Relaxed structures: TaMoSe4

In TaMoSe4, a fraction x of the Ta atoms was replaced by Nb. Every composition used one cell of 12 atoms with 2 of these sites, and the atoms and the lattice relaxed.

TaMoSe4 (C2/m), relaxed in r2SCAN+D3(BJ) (VASP):
{"group": "C2/m", "cell": {"a": 26.362, "b": 3.385, "c": 5.871, "beta": 102.75}, "sites": [["Mo", "4i", 0.1251, 0, 0.4615], ["Se", "4i", 0.0602, 0, 0.7254], ["Se", "4i", 0.0616, 0.5, 0.2326], ["Se", "4i", 0.1886, 0.5, 0.3588], ["Se", "4i", 0.1899, 0, 0.8539], ["Ta", "4i", 0.1251, 0.5, 0.955]]}

TaMoSe4 (C2/m), relaxed in rev-vdW-DF2 (VASP):
{"group": "C2/m", "cell": {"a": 26.317, "b": 3.381, "c": 5.86, "beta": 102.69}, "sites": [["Mo", "4i", 0.1251, 0, 0.4603], ["Se", "4i", 0.0594, 0, 0.7252], ["Se", "4i", 0.0603, 0.5, 0.2331], ["Se", "4i", 0.1899, 0.5, 0.3611], ["Se", "4i", 0.1907, 0, 0.8549], ["Ta", "4i", 0.1251, 0.5, 0.9586]]}

TaNbMo2Se8 (Cm), relaxed in rev-vdW-DF2 (VASP):
{"group": "Cm", "cell": {"a": 26.277, "b": 3.381, "c": 5.858, "beta": 102.74}, "sites": [["Mo", "2a", 0.1251, 0, 0.4603], ["Mo", "2a", 0.3749, 0.5, 0.5364], ["Nb", "2a", 0.3749, 0, 0.0451], ["Se", "2a", 0.0593, 0, 0.7247], ["Se", "2a", 0.0602, 0.5, 0.2325], ["Se", "2a", 0.19, 0.5, 0.3611], ["Se", "2a", 0.1909, 0, 0.855], ["Se", "2a", 0.3087, 0.5, 0.1449], ["Se", "2a", 0.3104, 0, 0.6391], ["Se", "2a", 0.4394, 0, 0.7668], ["Se", "2a", 0.4411, 0.5, 0.2761], ["Ta", "2a", 0.1251, 0.5, 0.9581]]}

NbMoSe4 (C2/m), relaxed in rev-vdW-DF2 (VASP):
{"group": "C2/m", "cell": {"a": 26.216, "b": 3.381, "c": 5.854, "beta": 102.78}, "sites": [["Mo", "4i", 0.1251, 0, 0.4636], ["Nb", "4i", 0.1251, 0.5, 0.9544], ["Se", "4i", 0.0586, 0, 0.7235], ["Se", "4i", 0.0605, 0.5, 0.2328], ["Se", "4i", 0.1897, 0.5, 0.3608], ["Se", "4i", 0.1915, 0, 0.8551]]}
